Relaxed structures: Cd3Zn5Te8

In Cd3Zn5Te8, one Te atom in 16 (site 5 of 6) was replaced by Cl, I or Bi. All runs used one cell of 32 atoms, in which the atoms and the lattice relaxed.

Cd3Zn5Te8 (Pmm2), relaxed in r2SCAN+D3(BJ)-ATM:
{"group": "Pmm2", "cell": {"a": 4.423, "b": 8.863, "c": 12.479}, "sites": [["Cd", "1d", 0.5, 0.5, 0.0084], ["Cd", "2g", 0, 0.247, 0.7452], ["Te", "1a", 0, 0, 0.1306], ["Te", "1a", 0, 0, 0.6056], ["Te", "1b", 0, 0.5, 0.1447], ["Te", "1b", 0, 0.5, 0.609], ["Te", "2h", 0.5, 0.2383, 0.8832], ["Te", "2h", 0.5, 0.2485, 0.3725], ["Zn", "1c", 0.5, 0, 0.0104], ["Zn", "1c", 0.5, 0, 0.49], ["Zn", "1d", 0.5, 0.5, 0.4902], ["Zn", "2g", 0, 0.2452, 0.2546]]}

Cd3Zn5Te8 (Pmm2), relaxed in HSE06:
{"group": "Pmm2", "cell": {"a": 4.444, "b": 8.899, "c": 12.661}, "sites": [["Cd", "1d", 0.5, 0.5, 0.0077], ["Cd", "2g", 0, 0.247, 0.7457], ["Te", "1a", 0, 0, 0.1301], ["Te", "1a", 0, 0, 0.6072], ["Te", "1b", 0, 0.5, 0.1429], ["Te", "1b", 0, 0.5, 0.6104], ["Te", "2h", 0.5, 0.2391, 0.8824], ["Te", "2h", 0.5, 0.2486, 0.3728], ["Zn", "1c", 0.5, 0, 0.0094], ["Zn", "1c", 0.5, 0, 0.4908], ["Zn", "1d", 0.5, 0.5, 0.4912], ["Zn", "2g", 0, 0.2458, 0.2542]]}

Cl substituting for Te (site 5 of 6) in Cd3Zn5Te8 (Pmm2), 1 in 16, relaxed in r2SCAN:
32
Lattice="8.8846 0 0 0 8.8963 -0.0008 -4.4423 -0.0011 12.5342" pbc="T T T"
Zn 2.207 0 0.096
Zn 6.678 0 0.096
Cd 2.278 4.448 0.164
Cd 6.606 4.448 0.164
Te 0 0 1.61
Te 4.442 0 1.586
Te 0 4.448 1.806
Cl 4.442 4.438 1.927
Zn 4.442 2.119 3.196
Zn 0 2.167 3.163
Zn 0 6.728 3.161
Zn 4.442 6.788 3.203
Te 2.229 2.227 4.628
Te 6.655 2.227 4.628
Te 2.228 6.667 4.628
Te 6.656 6.667 4.628
Zn 2.253 0 6.109
Zn 6.632 0 6.109
Zn 2.236 4.446 6.148
Zn 6.649 4.446 6.148
Te 0 -0.001 7.528
Te 4.442 -0.001 7.595
Te 0 4.447 7.604
Te 4.442 4.447 7.639
Cd 0 2.185 9.303
Cd 0 6.71 9.302
Cd 4.442 2.206 9.368
Cd 4.442 6.688 9.368
Te -2.193 2.144 11.082
Te 2.193 2.144 11.082
Te -2.193 6.749 11.082
Te 2.193 6.749 11.082

Cl substituting for Te (site 5 of 6) in Cd3Zn5Te8 (Pmm2), 1 in 16, relaxed in PBEsol:
32
Lattice="8.8249 0 0 0 8.835 -0.0002 -4.4125 -0.0003 12.3699" pbc="T T T"
Zn 2.194 0 0.097
Zn 6.631 0 0.097
Cd 2.241 4.417 0.157
Cd 6.584 4.417 0.157
Te 0 0 1.588
Te 4.412 0 1.562
Te 0 4.417 1.802
Cl 4.412 4.413 1.87
Zn 0 2.144 3.134
Zn 4.412 2.126 3.132
Zn 0 6.69 3.133
Zn 4.412 6.714 3.136
Te 2.22 2.214 4.57
Te 6.605 2.214 4.57
Te 2.219 6.62 4.57
Te 6.606 6.62 4.57
Zn 2.249 0 6.031
Zn 6.576 0 6.031
Zn 2.22 4.417 6.071
Zn 6.605 4.417 6.071
Te 0 0 7.421
Te 4.412 -0.001 7.517
Te 0 4.417 7.509
Te 4.412 4.417 7.545
Cd 0 2.168 9.175
Cd 0 6.666 9.175
Cd 4.412 2.2 9.255
Cd 4.412 6.635 9.255
Te -2.174 2.132 10.935
Te 2.174 2.132 10.935
Te -2.174 6.702 10.936
Te 2.174 6.702 10.936

Cl substituting for Te (site 5 of 6) in Cd3Zn5Te8 (Pmm2), 1 in 16, relaxed in r2SCAN+D3(BJ)-ATM:
32
Lattice="8.8424 0 0 0 8.853 0.0004 -4.4212 0.0006 12.4686" pbc="T T T"
Zn 2.196 0 0.098
Zn 6.646 0 0.098
Cd 2.274 4.427 0.17
Cd 6.568 4.427 0.17
Te 0 0 1.602
Te 4.421 8.851 1.577
Te 0 4.427 1.798
Cl 4.421 4.43 1.926
Zn 0 2.156 3.147
Zn 0 6.697 3.149
Zn 4.421 2.106 3.177
Zn 4.421 6.739 3.174
Te 2.22 2.219 4.603
Te 6.623 2.219 4.603
Te 2.22 6.636 4.603
Te 6.622 6.636 4.603
Zn 2.246 0.001 6.075
Zn 6.597 0.001 6.075
Zn 2.225 4.427 6.114
Zn 6.617 4.427 6.114
Te 0 0 7.483
Te 4.421 0.001 7.559
Te 0 4.426 7.562
Te 4.421 4.427 7.598
Cd 0 2.174 9.252
Cd 4.421 2.2 9.323
Cd 0 6.678 9.251
Cd 4.421 6.654 9.322
Te -2.181 2.137 11.026
Te 2.181 2.137 11.026
Te -2.181 6.717 11.026
Te 2.181 6.717 11.026

Cl substituting for Te (site 5 of 6) in Cd3Zn5Te8 (Pmm2), 1 in 16, relaxed in HSE06:
32
Lattice="8.8638 0 0 0 8.9164 -0.0015 -4.4319 -0.0021 12.6662" pbc="T T T"
Zn 2.204 0.001 0.099
Zn 6.659 0.001 0.099
Cd 2.261 4.458 0.119
Cd 6.602 4.458 0.119
Te 0 0 1.64
Te 4.432 0.004 1.615
Te 0 4.457 1.799
Cl 4.432 4.455 1.932
Zn 0 2.188 3.201
Zn 4.432 2.165 3.205
Zn 0 6.727 3.198
Zn 4.432 6.759 3.203
Te 2.224 2.232 4.692
Te 6.64 2.232 4.692
Te 2.224 6.679 4.688
Te 6.64 6.679 4.688
Zn 2.226 4.456 6.221
Zn 6.638 4.456 6.221
Zn 2.235 8.913 6.181
Zn 6.629 8.913 6.181
Te 0 8.914 7.648
Te 0 4.458 7.718
Te 4.432 4.457 7.741
Te 4.432 8.914 7.681
Cd 0 2.19 9.41
Cd 0 6.725 9.412
Cd 4.432 2.198 9.455
Cd 4.432 6.715 9.456
Te -2.194 2.139 11.187
Te 2.194 2.139 11.187
Te -2.194 6.773 11.188
Te 2.194 6.773 11.188

I substituting for Te (site 5 of 6) in Cd3Zn5Te8 (Pmm2), 1 in 16, relaxed in r2SCAN:
32
Lattice="8.8929 0 0 0 9.0163 0 -4.4465 0 12.5842" pbc="T T T"
Zn 2.194 0 0.127
Zn 6.699 0 0.127
Te 4.446 0 1.616
Te 0 0 1.658
I 4.446 4.508 1.828
Te 0 4.508 1.876
Zn 0 2.182 3.204
Zn 0 6.834 3.204
Zn 4.446 2.031 3.311
Zn 4.446 6.986 3.311
Te 2.218 2.24 4.704
Te 6.675 2.24 4.704
Te 2.218 6.776 4.704
Te 6.675 6.776 4.704
Zn 2.224 0 6.176
Zn 6.669 0 6.176
Zn 2.243 4.508 6.18
Zn 6.65 4.508 6.18
Te 0 0 7.629
Te 4.446 0 7.631
Te 0 4.508 7.651
Te 4.446 4.508 7.693
Cd 0 2.239 9.337
Cd 0 6.777 9.337
Cd 4.446 2.218 9.366
Cd 4.446 6.799 9.366
Te -2.211 2.128 11.109
Te 2.211 2.128 11.109
Te -2.211 6.888 11.109
Te 2.211 6.888 11.109
Cd -2.395 4.508 12.556
Cd 2.395 4.508 12.556

I substituting for Te (site 5 of 6) in Cd3Zn5Te8 (Pmm2), 1 in 16, relaxed in PBEsol:
32
Lattice="8.8305 0 0 0 8.9478 0 -4.4153 0 12.4226" pbc="T T T"
Zn 2.179 0 0.12
Zn 6.651 0 0.12
Te 0 0 1.633
Te 4.415 0 1.585
I 4.415 4.474 1.805
Te 0 4.474 1.855
Zn 0 2.165 3.164
Zn 0 6.783 3.164
Zn 4.415 2.028 3.255
Zn 4.415 6.92 3.255
Te 2.202 2.226 4.645
Te 6.629 2.226 4.645
Te 2.202 6.722 4.645
Te 6.629 6.722 4.645
Zn 2.213 0 6.097
Zn 6.617 0 6.097
Zn 2.227 4.474 6.103
Zn 6.603 4.474 6.103
Te 0 0 7.531
Te 4.415 0 7.543
Te 0 4.474 7.556
Te 4.415 4.474 7.599
Cd 0 2.222 9.217
Cd 0 6.726 9.217
Cd 4.415 2.206 9.251
Cd 4.415 6.742 9.251
Te -2.194 2.117 10.963
Te 2.194 2.117 10.963
Te -2.194 6.831 10.963
Te 2.194 6.831 10.963
Cd -2.366 4.474 12.406
Cd 2.366 4.474 12.406

I substituting for Te (site 5 of 6) in Cd3Zn5Te8 (Pmm2), 1 in 16, relaxed in r2SCAN+D3(BJ)-ATM:
32
Lattice="8.8491 0 0 0 8.9754 0 -4.4245 0 12.5167" pbc="T T T"
Zn 2.183 0 0.128
Zn 6.666 0 0.128
Te 4.425 0 1.604
Te 0 0 1.65
I 4.425 4.488 1.82
Te 0 4.488 1.872
Zn 0 2.171 3.189
Zn 0 6.804 3.189
Zn 4.425 2.025 3.286
Zn 4.425 6.951 3.286
Te 2.207 2.23 4.679
Te 6.642 2.23 4.679
Te 2.207 6.745 4.679
Te 6.642 6.745 4.679
Zn 2.215 0 6.141
Zn 6.634 0 6.141
Zn 2.233 4.488 6.144
Zn 6.617 4.488 6.144
Te 0 0 7.585
Te 4.425 0 7.591
Te 0 4.488 7.607
Te 4.425 4.488 7.651
Cd 0 2.23 9.285
Cd 4.425 2.209 9.317
Cd 0 6.745 9.285
Cd 4.425 6.766 9.317
Te -2.199 2.119 11.051
Te 2.199 2.119 11.051
Te -2.199 6.857 11.051
Te 2.199 6.857 11.051
Cd -2.379 4.488 12.494
Cd 2.38 4.488 12.494

I substituting for Te (site 5 of 6) in Cd3Zn5Te8 (Pmm2), 1 in 16, relaxed in HSE06:
32
Lattice="8.899 0 0 0 9.0117 0 -4.4495 0 12.731" pbc="T T T"
Zn 2.195 0 0.122
Zn 6.704 0 0.122
Te 4.449 0 1.633
Te 0 0 1.673
I 4.449 4.506 1.821
Te 0 4.506 1.864
Zn 0 2.188 3.236
Zn 0 6.823 3.236
Zn 4.449 2.033 3.354
Zn 4.449 6.979 3.354
Te 2.214 2.246 4.764
Te 6.685 2.246 4.764
Te 2.214 6.765 4.764
Te 6.685 6.765 4.764
Zn 2.221 0 6.252
Zn 6.678 0 6.252
Zn 2.242 4.506 6.274
Zn 6.657 4.506 6.274
Te 0 0 7.735
Te 4.449 0 7.729
Te 0 4.506 7.762
Te 4.449 4.506 7.796
Cd 0 2.238 9.456
Cd 4.449 2.216 9.477
Cd 0 6.774 9.456
Cd 4.449 6.796 9.477
Te -2.215 2.128 11.229
Te 2.215 2.128 11.229
Te -2.215 6.883 11.229
Te 2.215 6.883 11.229
Cd -2.398 4.506 12.683
Cd 2.398 4.506 12.683

Bi substituting for Te (site 5 of 6) in Cd3Zn5Te8 (Pmm2), 1 in 16, relaxed in r2SCAN:
32
Lattice="8.749 0 0 0 8.9567 0 -4.3745 0 12.6967" pbc="T T T"
Cd 2.257 4.478 0.022
Cd 6.492 4.478 0.022
Zn 2.193 0 0.134
Zn 6.556 0 0.134
Te 0 0 1.671
Te 4.374 0 1.675
Te 0 4.478 1.806
Bi 4.374 4.478 1.948
Zn 0 2.198 3.225
Zn 4.374 2.166 3.243
Zn 0 6.759 3.225
Zn 4.374 6.79 3.243
Te 2.169 2.214 4.759
Te 6.58 2.214 4.759
Te 2.169 6.743 4.759
Te 6.58 6.743 4.759
Zn 2.152 0 6.227
Zn 6.597 0 6.227
Zn 2.176 4.478 6.215
Zn 6.573 4.478 6.215
Te 0 0 7.745
Te 4.374 0 7.665
Te 4.374 4.478 7.73
Te 0 4.478 7.761
Cd 4.374 2.199 9.407
Cd 4.374 6.758 9.407
Cd 0 2.216 9.468
Cd 0 6.741 9.468
Te -2.209 2.117 11.208
Te 2.209 2.117 11.208
Te -2.209 6.84 11.208
Te 2.209 6.84 11.208

Bi substituting for Te (site 5 of 6) in Cd3Zn5Te8 (Pmm2), 1 in 16, relaxed in PBEsol:
32
Lattice="8.6792 0 0 0 8.8964 0 -4.3396 0 12.5491" pbc="T T T"
Cd 2.239 4.448 0.021
Cd 6.44 4.448 0.021
Zn 2.174 0 0.126
Zn 6.506 0 0.126
Te 0 0 1.65
Te 4.34 0 1.65
Te 0 4.448 1.781
Bi 4.34 4.448 1.934
Zn 4.34 2.142 3.207
Zn 0 2.186 3.181
Zn 0 6.711 3.181
Zn 4.34 6.755 3.207
Te 2.151 2.199 4.705
Te 6.528 2.199 4.705
Te 2.151 6.697 4.705
Te 6.528 6.697 4.705
Zn 2.159 4.448 6.143
Zn 6.52 4.448 6.143
Zn -2.13 0 6.158
Zn 2.13 0 6.158
Te 4.34 0 7.575
Te 4.34 4.448 7.643
Te 0 0 7.669
Te 0 4.448 7.674
Cd 4.34 2.184 9.293
Cd 4.34 6.712 9.293
Cd 0 2.206 9.361
Cd 0 6.69 9.361
Te -2.194 2.106 11.078
Te 2.194 2.106 11.078
Te -2.194 6.79 11.078
Te 2.194 6.79 11.078

Bi substituting for Te (site 5 of 6) in Cd3Zn5Te8 (Pmm2), 1 in 16, relaxed in r2SCAN+D3(BJ)-ATM:
32
Lattice="8.7028 0 0 0 8.9151 0 -4.3514 0 12.6386" pbc="T T T"
Cd 2.249 4.458 0.023
Cd 6.454 4.458 0.023
Zn 2.181 0 0.135
Zn 6.521 0 0.135
Te 0 0 1.664
Te 4.351 0 1.668
Te 0 4.458 1.796
Bi 4.351 4.458 1.946
Zn 0 2.189 3.207
Zn 4.351 2.152 3.231
Zn 0 6.726 3.207
Zn 4.351 6.763 3.231
Te 2.157 2.203 4.737
Te 6.546 2.203 4.737
Te 2.157 6.712 4.737
Te 6.546 6.712 4.737
Zn 2.138 0 6.198
Zn 6.564 0 6.198
Zn 2.164 4.458 6.183
Zn 6.538 4.458 6.183
Te 4.351 0 7.627
Te 0 0 7.713
Te 0 4.458 7.724
Te 4.351 4.458 7.692
Cd 0 2.208 9.425
Cd 4.351 2.19 9.361
Cd 0 6.707 9.425
Cd 4.351 6.725 9.361
Te -2.198 2.106 11.159
Te 2.198 2.106 11.159
Te -2.198 6.809 11.159
Te 2.198 6.809 11.159

Bi substituting for Te (site 5 of 6) in Cd3Zn5Te8 (Pmm2), 1 in 16, relaxed in HSE06:
32
Lattice="8.8025 0 0 0 8.9277 0 -4.4013 0 12.7897" pbc="T T T"
Cd 2.247 4.464 0.031
Cd 6.556 4.464 0.031
Zn 2.203 0 0.122
Zn 6.6 0 0.122
Te 0 0 1.672
Te 4.401 0 1.672
Te 0 4.464 1.81
Bi 4.401 4.464 1.92
Zn 0 2.193 3.25
Zn 0 6.735 3.25
Zn 4.401 2.158 3.275
Zn 4.401 6.77 3.275
Te 2.185 2.21 4.791
Te 6.617 2.21 4.791
Te 2.185 6.717 4.791
Te 6.617 6.717 4.791
Zn 2.17 0 6.285
Zn 6.633 0 6.285
Zn 2.192 4.464 6.279
Zn 6.61 4.464 6.279
Te 4.401 0 7.735
Te 0 0 7.805
Te 0 4.464 7.827
Te 4.401 4.464 7.802
Cd 0 2.21 9.545
Cd 4.401 2.192 9.491
Cd 0 6.718 9.545
Cd 4.401 6.736 9.491
Te -2.221 2.118 11.273
Te 2.221 2.118 11.273
Te -2.221 6.81 11.273
Te 2.221 6.81 11.273
